Relaxed structures: TaW4

Films of TaW4 with (100) faces were cut to different thicknesses. Each has the bulk's composition, and bare surfaces. Indices refer to the conventional cell of the ordered crystal (I4/m). On the cubic axes of the simpler crystal in which Ta and W aren't told apart, (100) is of the type {210}. The in-plane lattice was held at the bulk's, and all atoms relaxed.

The (100) surface of TaW4 (I4/m), 7.1 Å film, relaxed in r2SCAN:
10
Lattice="3.1863 0 0 0 7.1393 0 0 0 19.3561" pbc="T T F"
W 1.593 0.717 6.731
W 0 5.859 7.255
Ta 1.593 3.634 7.755
W 0 1.424 8.634
W 1.593 6.418 9.372
W 0 4.291 9.985
W 1.593 2.145 10.722
Ta 0 7.075 11.601
W 1.593 4.85 12.101
W 0 2.853 12.625

The (100) surface of TaW4 (I4/m), 7.1 Å film, relaxed in PBEsol:
10
Lattice="3.1708 0 0 0 7.1039 0 0 0 19.3561" pbc="T T F"
W 1.585 0.706 6.747
W 0 5.82 7.264
Ta 1.585 3.616 7.765
W 0 1.422 8.643
W 1.585 6.389 9.373
W 0 4.267 9.983
W 1.585 2.13 10.713
Ta 0 7.04 11.591
W 1.585 4.836 12.092
W 0 2.846 12.609

The (100) surface of TaW4 (I4/m), 10.7 Å film, relaxed in r2SCAN:
15
Lattice="3.1863 0 0 0 7.1393 0 0 0 22.9081" pbc="T T F"
W 1.593 0.644 6.702
W 0 5.819 7.228
Ta 1.593 3.618 7.801
W 0 1.426 8.621
W 1.593 6.401 9.328
W 0 4.272 10.018
W 1.593 2.174 10.739
Ta 0 0 11.454
W 1.593 4.965 12.169
W 0 2.868 12.89
W 1.593 0.738 13.58
W 0 5.714 14.287
Ta 1.593 3.521 15.107
W 0 1.32 15.68
W 1.593 6.496 16.206

The (100) surface of TaW4 (I4/m), 10.7 Å film, relaxed in PBEsol:
15
Lattice="3.1708 0 0 0 7.1039 0 0 0 22.9081" pbc="T T F"
W 1.585 0.648 6.729
W 0 5.787 7.249
Ta 1.585 3.597 7.815
W 0 1.424 8.642
W 1.585 6.369 9.337
W 0 4.248 10.023
W 1.585 2.16 10.749
Ta 0 0 11.454
W 1.585 4.943 12.159
W 0 2.856 12.885
W 1.585 0.735 13.571
W 0 5.68 14.266
Ta 1.585 3.507 15.094
W 0 1.317 15.659
W 1.585 6.456 16.179

The (100) surface of TaW4 (I4/m), 14.2 Å film, relaxed in r2SCAN:
20
Lattice="3.1863 0 0 0 7.1393 0 0 0 26.4601" pbc="T T F"
W 1.593 0.666 6.697
W 0 5.827 7.217
Ta 1.593 3.624 7.78
W 0 1.426 8.615
W 1.593 6.401 9.315
W 0 4.276 10.003
W 1.593 2.17 10.725
Ta 0 7.134 11.46
W 1.593 4.968 12.163
W 0 2.849 12.848
W 1.593 0.72 13.612
W 0 5.741 14.297
Ta 1.593 3.575 15
W 0 1.4 15.736
W 1.593 6.433 16.458
W 0 4.308 17.145
W 1.593 2.144 17.845
Ta 0 7.085 18.68
W 1.593 4.882 19.243
W 0 2.903 19.763

The (100) surface of TaW4 (I4/m), 14.2 Å film, relaxed in PBEsol:
20
Lattice="3.1708 0 0 0 7.1039 0 0 0 26.4601" pbc="T T F"
W 1.585 0.666 6.735
W 0 5.793 7.245
Ta 1.585 3.608 7.806
W 0 1.423 8.646
W 1.585 6.369 9.336
W 0 4.252 10.016
W 1.585 2.155 10.74
Ta 0 7.095 11.47
W 1.585 4.945 12.166
W 0 2.837 12.852
W 1.585 0.715 13.608
W 0 5.711 14.294
Ta 1.585 3.561 14.99
W 0 1.397 15.72
W 1.585 6.404 16.444
W 0 4.287 17.125
W 1.585 2.129 17.814
Ta 0 7.048 18.654
W 1.585 4.862 19.215
W 0 2.885 19.725

The (100) surface of TaW4 (I4/m), 17.8 Å film, relaxed in r2SCAN:
25
Lattice="3.1863 0 0 0 7.1393 0 0 0 30.0121" pbc="T T F"
W 1.593 0.663 6.686
W 0 5.824 7.215
Ta 1.593 3.615 7.77
W 0 1.422 8.608
W 1.593 6.396 9.306
W 0 4.271 9.996
W 1.593 2.165 10.716
Ta 0 7.13 11.452
W 1.593 4.964 12.154
W 0 2.847 12.838
W 1.593 0.72 13.6
W 0 5.731 14.281
Ta 1.593 3.57 15.006
W 0 1.409 15.731
W 1.593 6.42 16.412
W 0 4.292 17.174
W 1.593 2.175 17.858
Ta 0 0.009 18.56
W 1.593 4.975 19.296
W 0 2.869 20.016
W 1.593 0.744 20.706
W 0 5.717 21.404
Ta 1.593 3.524 22.242
W 0 1.315 22.797
W 1.593 6.476 23.326

The (100) surface of TaW4 (I4/m), 17.8 Å film, relaxed in PBEsol:
25
Lattice="3.1708 0 0 0 7.1039 0 0 0 30.0121" pbc="T T F"
W 1.585 0.67 6.734
W 0 5.796 7.253
Ta 1.585 3.605 7.802
W 0 1.426 8.646
W 1.585 6.368 9.335
W 0 4.252 10.018
W 1.585 2.155 10.741
Ta 0 7.097 11.471
W 1.585 4.945 12.165
W 0 2.837 12.852
W 1.585 0.715 13.605
W 0 5.7 14.286
Ta 1.585 3.552 15.006
W 0 1.404 15.726
W 1.585 6.389 16.407
W 0 4.266 17.16
W 1.585 2.159 17.847
Ta 0 0.007 18.542
W 1.585 4.949 19.271
W 0 2.852 19.994
W 1.585 0.735 20.677
W 0 5.678 21.366
Ta 1.585 3.498 22.21
W 0 1.308 22.759
W 1.585 6.434 23.278
